ZrSi5C6 (P-4m2)

This crystal was derived from SnSi5C6 (P-4m2; itself made from SiC by substitution) by replacing Sn by Zr.

How was it computed?
r2SCAN: meta-GGA DFT (VASP), gave the structure
HSE06: hybrid DFT (VASP), at the r2SCAN geometry

Computing times, on virtual CPUs of a shared Intel Xeon server
Method | k-points | One run
r2SCAN (VASP) | 10×10×2 | 3.8 min on 1 CPU
SCAN (VASP) | 10×10×2 | 5.3 min on 1 CPU
HLE17 (VASP) | 10×10×2 | 37 min on 1 CPU
MN12-SX (VASP) | 6×6×1 | 3.2 min on 12 CPUs
HSE06 (VASP) | 6×6×1 | 2.2 min on 12 CPUs
One run is the wall time to compute the 12-atom cell from scratch, at fixed geometry with those k-points, plus any analysis of its bands, orbitals and charges, which differs between methods.

A machine-learned potential finds that this structure, once disturbed, distorts and gains at least 11 meV per atom. The formation energy's elemental references include diamond-cubic C.

Where are the atoms?
The crystal is tetragonal (P-4m2). Its primitive cell in JSON:
{"lattice_angstrom": [[3.1523, 0.0, 0.0], [0.0, 3.1523, 0.0], [0.0, 0.0, 13.5944]], "species": ["C", "C", "C", "C", "C", "C", "Si", "Si", "Si", "Si", "Si", "Zr"], "fractional": [[0.5, 0.0, 0.9212], [0.0, 0.5, 0.0788], [0.5, 0.0, 0.2363], [0.0, 0.5, 0.3934], [0.5, 0.0, 0.6066], [0.0, 0.5, 0.7637], [0.5, 0.5, 0.1577], [0.0, 0.0, 0.3164], [0.0, 0.0, 0.6836], [0.5, 0.5, 0.8423], [0.0, 0.0, 0.0], [0.5, 0.5, 0.5]]}

What is known of its stability?
At 0 K, r2SCAN finds it unstable against strain.

What does the calculation predict?
Property | Method and value
Band gap (eV) | r2SCAN gives 0.80, HSE06 gives 1.39
Formation energy (eV/atom) | r2SCAN gives −0.228
Volume per atom (Å³) | r2SCAN gives 11.26
Harmonic-mean electron mass (m_e) | r2SCAN gives 0.894

In r2SCAN the gap is indirect; the valence edge is mainly C p; the conduction edge is mainly Zr d. Local-orbital LDA in the program SIESTA disagrees on the band gap, giving 0.35 eV. LDA in the program GPAW disagrees on the band gap, giving 0.39 eV.